Crystal record: Hf2Zr2NbN5 (R-3m)

This crystal was derived from Hf2Zr2VN5 (R-3m; itself made from ZrN by substitution) by replacing V by Nb.

How was it computed?
Quantum ESPRESSO relaxed the cell in PBEsol, with GBRV 1.5 ultrasoft PBEsol pseudopotentials, cutoffs of 45 Ry for the orbitals and 360 Ry for the density, and Gaussian smearing of 0.1 eV. A copy was also relaxed with the machine-learned potential PET-OMat-S.

Computing times, on virtual CPUs of a shared server
Method | k-points | One run
PBEsol (Quantum ESPRESSO) | 10×10×10 | 4.4 min on 8 CPUs
rSCAN (VASP) | 10×10×10 | not given
PET-OMat-S | n/a | under 1 s on 1 CPU
One run is the wall time to compute the 10-atom cell from scratch, at fixed geometry with those k-points, plus any analysis of its bands, orbitals and charges, which differs between methods.

The density of states is a broadened average over interpolated bands, and can be 20% or more from the value at the Fermi level itself.

Where are the atoms?
The crystal is trigonal (R-3m). Its primitive cell in fractional coordinates:
a, b, c = 3.183, 3.183, 13.079 Å; α, β, γ = 96.99°, 90°, 120°
N 0.3004 0.6009 0.9013
N 0.6996 0.3991 0.0987
N 0.0974 0.1948 0.2922
N 0.5 0 0.5
N 0.9026 0.8052 0.7078
Nb 0 0 0
Zr 0.7997 0.5994 0.3991
Zr 0.2003 0.4006 0.6009
Hf 0.3979 0.7957 0.1936
Hf 0.6021 0.2043 0.8064

What does the calculation predict?
Formation energy (eV/atom): PBEsol gives −1.822, PET-OMat-S gives −1.657
Volume per atom (Å³): PBEsol gives 11.36, PET-OMat-S gives 11.73
Bulk modulus (GPa): PET-OMat-S gives 248
Density of states at E_F (states/eV per atom): PBEsol gives 0.31

It has no band gap in PBEsol, and the states at the Fermi level are mainly Zr d, Nb d and Hf d.

What is known of its stability?
At 0 K, PET-OMat-S finds it unstable, with imaginary vibration in a supercell of 40 atoms (down to 139i cm⁻¹).